Relaxed structures: BaHBr2

One point defect at a time was put into BaHBr2: Br vacancy (5-fold site); Br vacancy (14-fold site); Ba vacancy (16-fold site). The perfect cell has 32 atoms. Its lattice was held, and the atoms relaxed.

A neutral Br vacancy (14-fold site) in BaHBr2 (P2/m), 32-atom cell, spin-polarized, relaxed in PBEsol (our DFT code):
31
Lattice="10.7208 0 -0.0042 5.2579 -5.4107 7.6291 -5.2579 -5.4107 -7.6291" pbc="T T T"
Br -2.575 -5.43 -5.753
Br 2.804 -5.399 -5.756
H -0.24 -5.479 -4.105
H 5.147 -4.907 -3.743
H 0.359 -5.375 -3.64
H 5.335 -4.359 -3.215
Br 5.408 -8.116 -1.974
Br 0.112 -2.705 -1.958
Br 0.02 -8.116 -1.948
Br 2.698 -5.414 -1.918
Br 8.028 -5.348 -1.943
Ba 0.001 -5.386 -0.053
Ba 5.377 -5.436 -0.048
Br 5.344 -2.705 1.738
Br 5.396 -8.116 1.836
Br 10.781 -8.116 1.764
Br 2.683 -5.392 1.876
Br 8.062 -5.422 1.873
Br 10.69 -2.705 1.86
H 5.018 -5.343 3.525
Ba 2.708 -8.116 3.74
Ba 8.208 -8.116 3.806
Ba 2.64 -2.705 3.776
Ba 7.974 -2.705 3.755
H 10.405 -5.915 3.886
H 5.617 -5.446 3.989
H 10.593 -6.462 4.414
Br 13.286 -5.473 5.687
Br 7.956 -5.407 5.711
Ba 5.259 -5.436 7.576
Ba 10.635 -5.385 7.582

A neutral Br vacancy (14-fold site) in BaHBr2 (P2/m), 32-atom cell, spin-polarized, relaxed in r2SCAN (VASP):
31
Lattice="10.9152 0 0.0116 5.3645 -5.4987 7.7628 -5.3645 -5.4987 -7.7628" pbc="T T T"
Br -2.644 -5.51 -5.835
Br 2.815 -5.503 -5.841
H -0.231 -5.563 -4.15
H 5.452 -5.44 -3.906
H 0.329 -5.464 -3.669
H 5.493 -4.836 -3.461
Br 5.485 -8.248 -1.975
Br 0.053 -2.749 -1.951
Br 0.027 -8.248 -1.95
Br 2.744 -5.477 -1.938
Br 8.191 -5.46 -1.926
Ba -0.001 -5.483 -0.016
Ba 5.464 -5.509 -0.043
Ba -0.001 -0.015 -0.016
Br 5.424 -2.749 1.801
Br 5.441 -8.248 1.88
Br 10.908 -8.248 1.879
Br 2.72 -5.487 1.927
Br 8.179 -5.495 1.922
Br 10.884 -2.749 1.94
H 5.134 -5.434 3.613
Ba 2.681 -8.248 3.858
Ba 8.206 -8.248 3.862
H 10.817 -5.557 3.856
Ba 2.692 -2.749 3.868
Ba 8.112 -2.749 3.85
H 5.693 -5.534 4.094
H 10.858 -6.162 4.302
Br 8.109 -5.52 5.825
Br 13.556 -5.537 5.837
Ba 10.828 -5.489 7.72

A neutral Ba vacancy (16-fold site) in BaHBr2 (P2/m), 32-atom cell, spin-polarized, relaxed in PBEsol (our DFT code):
31
Lattice="10.7208 0 -0.0042 5.2579 -5.4107 7.6291 -5.2579 -5.4107 -7.6291" pbc="T T T"
Br -2.596 -5.479 -5.781
Br 2.759 -5.433 -5.711
H 5.189 -5.566 -3.864
H -0.331 -5.089 -3.855
H 0.266 -5.557 -3.762
H 5.777 -5.083 -3.786
Ba 2.722 -2.705 -3.816
Br 0.054 -8.117 -1.905
Br 5.369 -8.117 -1.907
Br 8.046 -5.48 -1.852
Br 2.689 -5.434 -1.923
Br 0.094 -2.705 -1.83
Br 5.326 -2.705 -1.833
Ba 5.353 -5.41 -0.004
Ba 10.714 -5.412 -0.004
Ba 5.353 -0.001 -0.003
Ba 10.714 0 -0.003
Br 5.379 -8.116 1.826
Br 10.612 -8.116 1.828
Br 2.662 -5.343 1.846
Br 8.017 -5.389 1.917
Br 5.337 -2.706 1.902
Br 10.653 -2.706 1.901
H 4.933 -5.742 3.778
H 11.033 -5.742 3.845
H 10.451 -5.252 3.76
Ba 7.982 -2.706 3.812
Ba 13.343 -2.707 3.81
H 5.518 -5.259 3.864
Br 7.947 -5.388 5.708
Br 13.304 -5.343 5.778
